Relaxed structures: Ca4IrO6

In Ca4IrO6, one O atom in 24 was replaced by F or S. All runs used one cell of 44 atoms, in which the atoms and the lattice relaxed.

Ca4IrO6 (R-3c), spin-polarized, relaxed in r2SCAN:
{"group": "R-3c", "cell": {"a": 9.321, "c": 11.141}, "sites": [["Ca", "6a", 0, 0, 0.25], ["Ca", "18e", 0, 0.3616, 0.25], ["Ir", "6b", 0, 0, 0], ["O", "36f", 0.0319, 0.1918, 0.3959]]}

Ca4IrO6 (R-3c), spin-polarized, relaxed in PBEsol:
{"group": "R-3c", "cell": {"a": 9.258, "c": 11.093}, "sites": [["Ca", "6a", 0, 0, 0.25], ["Ca", "18e", 0, 0.3615, 0.25], ["Ir", "6b", 0, 0, 0], ["O", "36f", 0.0316, 0.1921, 0.3957]]}

F substituting for O in Ca4IrO6 (R-3c), 1 in 24, spin-polarized, relaxed in r2SCAN:
44
Lattice="-0.0452 -5.3395 -7.4425 4.6926 -2.6327 7.4439 -4.7153 -2.6977 7.4345" pbc="T T T"
Ca -0.01 -5.373 -4.68
O -1.116 -6.587 -3.061
F -0.573 -3.701 -3.106
O 1.612 -5.562 -3.036
Ir -0.037 -5.351 -1.853
O 0.514 -6.882 -0.706
O -1.705 -5.099 -0.698
O 0.995 -4.045 -0.69
Ca -3.435 -5.362 0.934
Ca -0.07 -5.331 0.933
Ca 1.688 -2.42 0.908
Ca 1.65 -8.224 0.953
O -3.09 -7.786 1.164
O 3.589 -6.717 1.185
O -0.602 -1.553 1.167
O 1.019 -6.614 2.547
O -1.696 -5.548 2.56
O 0.623 -3.813 2.559
Ca 2.885 -5.012 2.691
Ca -1.364 -8.013 2.783
Ca -1.707 -2.902 2.803
Ir -0.018 -5.341 3.723
Ca 1.584 -7.798 4.665
Ca -2.935 -5.574 4.668
Ca 1.306 -2.676 4.661
O -0.678 -6.867 4.884
O 1.678 -5.154 4.888
O -1.052 -4.05 4.895
O 0.533 -9.13 6.276
O -3.653 -3.963 6.264
O 3.027 -2.899 6.279
Ca -1.764 -8.252 6.503
Ca 0.003 -5.344 6.512
Ca -1.707 -2.42 6.506
Ca 3.339 -5.293 6.587
Ir -4.71 -2.7 7.434
O -1.106 -6.61 8.096
O 1.631 -5.558 8.157
O -0.581 -3.792 8.154
Ir -0.031 -5.343 9.303
O -1.688 -5.114 10.45
O 0.497 -6.911 10.459
O 1.031 -4.07 10.495
Ca -0.052 -5.346 12.09

F substituting for O in Ca4IrO6 (R-3c), 1 in 24, spin-polarized, relaxed in PBEsol:
44
Lattice="-0.0178 -5.3375 -7.4087 4.6381 -2.6491 7.4056 -4.6495 -2.6761 7.4029" pbc="T T T"
Ca 0.004 -5.366 -4.658
F -0.556 -3.716 -3.083
O -1.084 -6.584 -3.044
O 1.619 -5.578 -3.023
Ir -0.013 -5.351 -1.846
O 0.544 -6.87 -0.713
O -1.663 -5.079 -0.699
O 1.013 -4.049 -0.691
Ir 4.617 -7.986 0
Ca 1.655 -8.22 0.949
Ca -3.378 -5.346 0.936
Ca -0.04 -5.336 0.925
Ca 1.679 -2.423 0.902
O -3.023 -7.755 1.152
O 3.58 -6.705 1.182
O -0.592 -1.55 1.174
O 1.016 -6.637 2.528
O 0.633 -3.815 2.532
O -1.651 -5.556 2.553
Ca 2.873 -5.022 2.673
Ca -1.312 -8.001 2.764
Ca -1.678 -2.898 2.79
Ir 0.009 -5.339 3.702
Ca 1.584 -7.806 4.644
Ca 1.282 -2.677 4.632
Ca -2.868 -5.536 4.65
O -0.641 -6.855 4.87
O 1.684 -5.147 4.853
O -1.006 -4.027 4.875
O 0.555 -9.127 6.238
O -3.609 -3.96 6.234
O 2.983 -2.918 6.262
Ca -1.705 -8.227 6.47
Ca 0.026 -5.322 6.482
Ca -1.691 -2.433 6.474
Ca 3.329 -5.301 6.562
O -1.057 -6.6 8.066
O 1.636 -5.578 8.12
O -0.579 -3.781 8.099
Ir -0.017 -5.338 9.26
O 0.525 -6.912 10.428
O -1.663 -5.086 10.4
O 1.015 -4.07 10.437
Ca -0.041 -5.356 12.034

S substituting for O in Ca4IrO6 (R-3c), 1 in 24, spin-polarized, relaxed in r2SCAN:
44
Lattice="-0.015 -5.3571 -7.4891 4.7762 -2.7142 7.5244 -4.7386 -2.71 7.5024" pbc="T T T"
Ca 0.034 -5.45 -4.73
S -0.611 -3.54 -3.101
O -1.082 -6.616 -3.023
O 1.637 -5.716 -3.007
Ir 0.013 -5.375 -1.84
O 0.569 -6.999 -0.664
O -1.637 -5.122 -0.668
O 1.154 -4.198 -0.639
Ca -0.037 -5.406 0.948
Ca 1.724 -2.443 0.912
Ca 1.678 -8.281 0.977
Ca -3.425 -5.385 0.985
O 3.658 -6.854 1.148
O -3.08 -7.8 1.195
O -0.552 -1.58 1.157
O 1.018 -6.668 2.577
O -1.628 -5.672 2.613
Ca 2.774 -5.032 2.573
O 0.601 -3.837 2.561
Ca -1.319 -8.135 2.859
Ca -1.714 -2.903 2.855
Ir -0.008 -5.393 3.768
Ca 1.668 -7.892 4.707
Ca 1.354 -2.73 4.73
Ca -2.797 -5.614 4.784
O 1.564 -5.099 4.941
O -1.029 -4.088 4.945
O -0.636 -6.953 4.963
O 3.126 -2.97 6.342
O 0.643 -9.261 6.356
O -3.578 -3.962 6.381
Ca -1.675 -8.394 6.562
Ca -0.008 -5.403 6.599
Ca -1.678 -2.456 6.581
Ca 3.335 -5.309 6.761
Ir -4.715 -2.718 7.49
O -0.988 -6.717 8.213
O 1.665 -5.536 8.205
O -0.66 -3.896 8.266
Ir 0.039 -5.404 9.406
O 0.903 -6.811 10.494
O -1.628 -5.261 10.58
O 1.035 -4.092 10.591
Ca 0.037 -5.535 12.209

S substituting for O in Ca4IrO6 (R-3c), 1 in 24, spin-polarized, relaxed in PBEsol:
44
Lattice="-0.0059 -5.3284 -7.4556 4.73 -2.6964 7.4827 -4.6941 -2.6825 7.4652" pbc="T T T"
Ca 0.038 -5.434 -4.699
S -0.618 -3.543 -3.071
O -1.074 -6.604 -3.019
O 1.655 -5.677 -3.012
Ir 0.02 -5.35 -1.836
O 0.589 -6.947 -0.677
O -1.641 -5.113 -0.649
O 1.16 -4.155 -0.634
Ca -0.03 -5.367 0.932
Ca 1.719 -2.433 0.892
Ca 1.679 -8.219 0.971
Ca -3.39 -5.357 0.973
O -3.052 -7.749 1.171
O 3.635 -6.794 1.151
O -0.549 -1.581 1.162
Ca 2.795 -5.02 2.545
O 1.024 -6.63 2.559
O -1.617 -5.625 2.591
O 0.613 -3.822 2.554
Ca -1.306 -8.049 2.837
Ca -1.707 -2.896 2.846
Ir 0.011 -5.352 3.745
Ca 1.67 -7.848 4.692
Ca 1.33 -2.704 4.697
Ca -2.781 -5.564 4.758
O -0.613 -6.882 4.926
O 1.589 -5.068 4.92
O -1.007 -4.052 4.917
O 0.619 -9.191 6.307
O -3.556 -3.942 6.332
O 3.093 -2.959 6.326
Ca -1.657 -8.307 6.517
Ca -1.679 -2.428 6.538
Ca 0.011 -5.339 6.558
Ca 3.329 -5.302 6.74
Ir -4.678 -2.694 7.455
O -0.963 -6.654 8.156
O 1.655 -5.496 8.184
O -0.667 -3.844 8.21
Ir 0.034 -5.35 9.351
O 0.851 -6.794 10.444
O -1.617 -5.205 10.506
O 1.009 -4.058 10.535
Ca 0.024 -5.492 12.145
